Relaxed structures: TiAu

In TiAu, every Ti atom was replaced by V or Hf. Each began in the structure of TiAu, and the atoms and the lattice relaxed within its symmetry.

TiAu (P4/nmm), relaxed in HISS:
{"group": "P4/nmm", "origin": 2, "cell": {"a": 3.276, "c": 6.173}, "sites": [["Au", "2c", 0.25, 0.25, 0.3617], ["Ti", "2c", 0.25, 0.25, 0.8659]]}

VAu (P4/nmm), spin-polarized, relaxed in PBEsol:
{"group": "P4/nmm", "origin": 2, "cell": {"a": 3.175, "c": 5.968}, "sites": [["Au", "2c", 0.25, 0.25, 0.3575], ["V", "2c", 0.25, 0.25, 0.8925]]}

HfAu (P4/nmm), relaxed in HISS:
{"group": "P4/nmm", "origin": 2, "cell": {"a": 3.471, "c": 6.41}, "sites": [["Au", "2c", 0.25, 0.25, 0.3757], ["Hf", "2c", 0.25, 0.25, 0.8523]]}

VAu (P4/nmm), held on the lattice of TiAu, spin-polarized, relaxed in PBEsol:
{"group": "P4/nmm", "origin": 2, "cell": {"a": 3.305, "c": 6.014}, "sites": [["Au", "2c", 0.25, 0.25, 0.3579], ["V", "2c", 0.25, 0.25, 0.889]]}

VAu (P4/nmm), held on the lattice of TiAu, spin-polarized, relaxed in HSE06 (doubtful):
{"group": "P4/nmm", "origin": 2, "cell": {"a": 3.296, "c": 6.151}, "sites": [["Au", "2c", 0.25, 0.25, 0.3537], ["V", "2c", 0.25, 0.25, 0.8855]]}
